Computed properties of YGaAl2 (P4/mmm)

The starting structure is a calculated one from the Alexandria database (agm001196238).

How was it computed?
The geometry is from r2SCAN (our DFT code, 500 eV cutoff) under symmetry constraints. Values from the hybrid HSE06 (our DFT code) follow a separate relaxation.

Computing times, on virtual CPUs of a shared Intel Xeon server
Method | k-points | One run
r2SCAN (our DFT code) | 9×9×9 | 42 s on 1 CPU
r2SCAN (VASP) | 9×9×9 | not given
r2SCAN+rVV10 (VASP) | 9×9×9 | not given
MS-B86bl (VASP) | 9×9×9 | not given
HSE06 (our DFT code) | 7×7×7 | 57 s on 2 CPUs
One run is the wall time to compute the 4-atom cell from scratch, at fixed geometry with those k-points, plus any analysis of its bands, orbitals and charges, which differs between methods.

The plasma energy is the unscreened one, from the bands' slopes on the Fermi surface, which was sampled on a fine grid of its own, and not on the k-mesh. It is not the plasmon's energy, which is shifted by transitions between bands. Among metals that have been measured, Drude fits to optical data mostly come within 10% of such values for simple and noble metals. They are up to about 40% lower for transition metals and their compounds, and lower still for strongly correlated ones. The mean over directions is a root mean square. The product ρλ of resistivity and mean free path follows from the Fermi surface alone, which was sampled on a fine grid of its own, and not on the k-mesh. It assumes one mean free path λ for all electrons, and gives neither ρ nor λ by itself. The smaller it is, the less resistivity a thin film's or wire's surfaces add. As a guide to real films it is rough: among metals that have been measured, fits to resistivity against thickness match it for some, and are larger for most, at times tenfold. The mean over directions is a harmonic one. HSE06 tends to make a metal's bands too wide and its moments too large, so a GGA is often nearer to measurement.

Where are the atoms?
{"space_group": "P4/mmm (No. 123)", "abc_angstrom": [4.216, 4.216, 4.284], "angles": [90, 90, 90], "sites": [["Al", "2e", 0, 0.5, 0.5], ["Ga", "1c", 0.5, 0.5, 0], ["Y", "1a", 0, 0, 0]]}

What does the calculation predict?
Method | Formation energy (eV/atom) | Volume per atom (Å³) | Drude plasma energy (mean over directions), in eV | Resistivity times mean free path, ρλ (mean over directions), in 10⁻¹⁶ Ω m²
r2SCAN | −0.475 | 19.04 | 6.31 | 12.1
HSE06 | −0.502 | 19.04 | n/a | n/a

It has no band gap in r2SCAN. It has none in HSE06 either.

What is known of its stability?
At 0 K, PBEsol in our DFT code finds no imaginary vibration in a supercell of 108 atoms, though the machine-learned potential MACE-MPA-0 finds a vibration that is very soft or unstable.